Relaxed structures: ScZrSnC

Films of ScZrSnC were cut with (10-10) or (11-20) faces. Each has the bulk's composition, and bare surfaces. The in-plane lattice was held at the bulk's, and all atoms relaxed.

ScZrSnC (P63mc), relaxed in PBEsol:
{"group": "P6_3mc", "cell": {"a": 3.336, "c": 14.639}, "sites": [["C", "2a", 0, 0, 0.4164], ["Sc", "2b", "1/3", "2/3", 0.0004], ["Sn", "2b", "1/3", "2/3", 0.668], ["Zr", "2b", "1/3", "2/3", 0.3338]]}

The (10-10) surface of ScZrSnC (P63mc), 11.6 Å film, relaxed in r2SCAN:
32
Lattice="3.3742 0 0 0 14.7081 0 0 0 23.594" pbc="T T F"
Zr 0 2.623 6.634
Sc 0 7.159 6.593
Sn 0 12.246 6.587
C 1.687 1.51 7.382
C 1.687 8.294 7.4
Sc 0 0.111 8.344
Zr 0 9.665 8.269
Sn 0 4.89 8.407
Sn 1.687 12.239 9.202
Sc 1.687 7.27 9.43
Zr 1.687 2.517 9.464
C 0 8.566 10.312
C 0 1.262 10.371
Zr 1.687 9.806 11.213
Sc 1.687 14.705 11.268
Sn 1.687 4.882 11.359
Sn 0 12.236 12.235
Sc 0 7.351 12.326
Zr 0 2.452 12.381
C 1.687 8.616 13.223
C 1.687 1.212 13.282
Zr 0 9.871 14.129
Sc 0 14.624 14.164
Sn 0 4.884 14.392
Sc 1.687 7.465 15.25
Sn 1.687 12.245 15.187
Zr 1.687 2.311 15.325
C 0 0.94 16.194
C 0 8.864 16.212
Sn 1.687 4.892 17.007
Zr 1.687 9.977 16.96
Sc 1.687 14.513 17.001

The (10-10) surface of ScZrSnC (P63mc), 11.6 Å film, relaxed in PBEsol:
32
Lattice="3.3364 0 0 0 14.639 0 0 0 23.594" pbc="T T F"
Sc 0 7.129 6.648
Sn 0 12.189 6.631
Zr 0 2.608 6.683
C 1.668 1.485 7.427
C 1.668 8.27 7.446
Zr 0 9.62 8.318
Sc 0 0.113 8.387
Sn 0 4.868 8.454
Sn 1.668 12.182 9.254
Zr 1.668 2.502 9.486
Sc 1.668 7.24 9.457
C 0 8.524 10.33
C 0 1.252 10.385
Zr 1.668 9.757 11.226
Sc 1.668 -0.001 11.277
Sn 1.668 4.86 11.355
Sn 0 12.18 12.239
Sc 0 7.319 12.317
Zr 0 2.438 12.368
C 1.668 8.572 13.209
C 1.668 1.204 13.264
Zr 0 9.821 14.108
Sc 0 14.559 14.137
Sn 0 4.863 14.34
Sn 1.668 12.188 15.14
Sc 1.668 7.433 15.207
Zr 1.668 2.301 15.276
C 0 0.95 16.148
C 0 8.805 16.167
Zr 1.668 9.928 16.911
Sc 1.668 14.449 16.946
Sn 1.668 4.869 16.963

The (11-20) surface of ScZrSnC (P63mc), 8.3 Å film, relaxed in r2SCAN:
40
Lattice="14.7081 0 0 0 5.8443 0 0 0 19.6725" pbc="T T F"
Sn 4.882 0.717 6.51
Sc 14.699 1.127 6.544
Zr 9.767 1.17 6.542
Zr 2.413 4.675 6.542
Sc 7.345 4.718 6.544
Sn 12.236 5.127 6.51
C 1.241 2.914 6.667
C 8.595 2.93 6.667
C 8.596 0.024 8.048
Sn 12.237 2.016 7.961
Sn 4.883 3.829 7.961
C 1.242 5.821 8.048
Zr 2.473 1.919 8.155
Sc 7.302 1.945 8.173
Zr 9.827 3.925 8.155
Sc 14.656 3.899 8.173
Sn 4.899 0.868 9.836
Zr 9.829 1.028 9.836
Sc 14.7 0.958 9.836
C 1.246 2.892 9.836
C 8.6 2.952 9.836
Zr 2.475 4.816 9.836
Sc 7.346 4.887 9.836
Sn 12.253 4.976 9.836
Zr 2.473 1.919 11.517
Sc 7.302 1.945 11.5
Zr 9.827 3.925 11.517
Sc 14.656 3.899 11.5
C 8.596 0.024 11.625
C 1.242 5.821 11.625
Sn 12.237 2.016 11.712
Sn 4.883 3.829 11.712
C 1.241 2.914 13.005
C 8.595 2.93 13.005
Sc 14.699 1.127 13.128
Zr 9.767 1.17 13.131
Zr 2.413 4.675 13.131
Sc 7.345 4.718 13.128
Sn 4.882 0.717 13.163
Sn 12.236 5.127 13.163

The (11-20) surface of ScZrSnC (P63mc), 8.3 Å film, relaxed in PBEsol:
40
Lattice="14.639 0 0 0 5.7788 0 0 0 19.6725" pbc="T T F"
Sn 4.863 0.737 6.588
Zr 9.717 1.138 6.567
Sc 14.636 1.097 6.579
Zr 2.397 4.641 6.567
Sc 7.317 4.682 6.579
Sn 12.183 5.042 6.588
C 1.234 2.884 6.687
C 8.554 2.895 6.687
Sn 12.174 1.994 8.004
Sn 4.855 3.785 8.004
C 8.555 0.026 8.081
C 1.235 5.753 8.081
Zr 2.456 1.903 8.173
Sc 7.276 1.929 8.193
Sc 14.595 3.849 8.193
Zr 9.776 3.876 8.173
Sn 4.877 0.897 9.836
Sc 14.628 0.945 9.836
Zr 9.782 1.007 9.836
C 1.236 2.861 9.836
C 8.556 2.917 9.836
Zr 2.462 4.772 9.836
Sc 7.309 4.834 9.836
Sn 12.197 4.882 9.836
Zr 2.456 1.903 11.499
Sc 7.276 1.929 11.48
Sc 14.595 3.849 11.48
Zr 9.776 3.876 11.499
C 8.555 0.026 11.592
C 1.235 5.753 11.592
Sn 12.174 1.994 11.668
Sn 4.855 3.785 11.668
C 1.234 2.884 12.986
C 8.554 2.895 12.986
Sn 4.863 0.737 13.085
Zr 9.717 1.138 13.105
Sc 14.636 1.097 13.093
Zr 2.397 4.641 13.105
Sc 7.317 4.682 13.093
Sn 12.183 5.042 13.085
